Relaxed structures: ScAg

In ScAg, every Sc atom was replaced by Li or Mg. Each began in the structure of ScAg, and the atoms and the lattice relaxed within its symmetry.

ScAg (Pm-3m), relaxed in PW91 (Quantum ESPRESSO):
{"group": "Pm-3m", "cell": {"a": 3.431}, "sites": [["Ag", "1a", 0, 0, 0], ["Sc", "1b", 0.5, 0.5, 0.5]]}

LiAg (Pm-3m), relaxed in PW91 (Quantum ESPRESSO):
{"group": "Pm-3m", "cell": {"a": 3.172}, "sites": [["Ag", "1a", 0, 0, 0], ["Li", "1b", 0.5, 0.5, 0.5]]}

MgAg (Pm-3m), relaxed in PBE (CP2K):
{"group": "Pm-3m", "cell": {"a": 3.352}, "sites": [["Ag", "1a", 0, 0, 0], ["Mg", "1b", 0.5, 0.5, 0.5]]}

LiAg (Pm-3m), held on the lattice of ScAg, relaxed in PW91 (Quantum ESPRESSO):
{"group": "Pm-3m", "cell": {"a": 3.431}, "sites": [["Ag", "1a", 0, 0, 0], ["Li", "1b", 0.5, 0.5, 0.5]]}
